ZnCdAl2Br8 (P1)

ZnCdAl2Br8 was built from CdAlCl4 (P-1) by replacing 50% of the Cd by Zn in an ordered pattern, then replacing Cl by Br.

How was it computed?
r2SCAN+D3(BJ): meta-GGA DFT (our DFT code), gave the structure
HSE06+D3(BJ): hybrid DFT (our DFT code), relaxed for itself
rVV10: plane-wave DFT (our DFT code), relaxed for itself

Computing times, on virtual CPUs of a shared AMD EPYC server
Method | k-points | One run
r2SCAN+D3(BJ) (our DFT code) | 5×5×3 | 3 min on 1 CPU
rVV10 (our DFT code) | 5×5×3 | 2.2 min on 1 CPU
TASK (GPAW) | 5×5×3 | not given
DD-r2SCANH (our DFT code) | 3×3×2 | 76 s on 2 CPUs
HSE06+D3(BJ) (our DFT code) | 3×3×2 | 1.7 min on 1 CPU
One run is the wall time to compute the 12-atom cell from scratch, at fixed geometry with those k-points, plus any analysis of its bands, orbitals and charges, which differs between methods. One run of DD-r2SCANH (our DFT code) leaves out the run for its permittivity. Semilocal runs correct the energies, forces and stresses of HSE06+D3(BJ) (our DFT code) for a coarse k-mesh, and a single run's time leaves them out.

The formation energy's elemental references include the Br2 molecule. HSE06+D3(BJ) (our DFT code): In tests on layered crystals, this functional made a layer's own lattice about 1% too small, and put the layers about 3% too close. The HSE06+D3(BJ) k-mesh is coarse, which can put its gap about 0.05 eV off.

Where are the atoms?
The crystal is triclinic, P1 (No. 1), with a = 6.743 Å, b = 6.752 Å, c = 9.587 Å, α = 76.0°, β = 83.3°, γ = 60.1°. Its sites are Al (0.332, 0.410, 0.276), (0.668, 0.587, 0.734); Br (0.031, 0.780, 0.183), (0.974, 0.220, 0.822), (0.293, 0.145, 0.179), (0.700, 0.857, 0.827), (0.335, 0.325, 0.518), (0.666, 0.673, 0.490), (0.333, 0.585, 0.822), (0.669, 0.407, 0.183); Zn (0.002, 0.050, 0.349); Cd (0.997, 0.962, 0.617).

What is known of its stability?
At 0 K, r2SCAN+D3(BJ) finds no imaginary vibration at the zone centre.

What does the calculation predict?
Property | r2SCAN+D3(BJ) | HSE06+D3(BJ) | rVV10
Band gap (eV) | 3.28 | 3.72 | 2.52
Formation energy (eV/atom) | −1.270 | −1.231 | −1.217
Volume per atom (Å³) | 30.61 | 29.55 | 30.51
Bulk modulus (GPa) | n/a | 12 | 13

In r2SCAN+D3(BJ) the gap is indirect. Local-orbital LDA in the program SIESTA disagrees on the volume per atom, giving 26.21 Å³. The hybrid DD-r2SCANH in our DFT code disagrees on the band gap, giving 4.86 eV.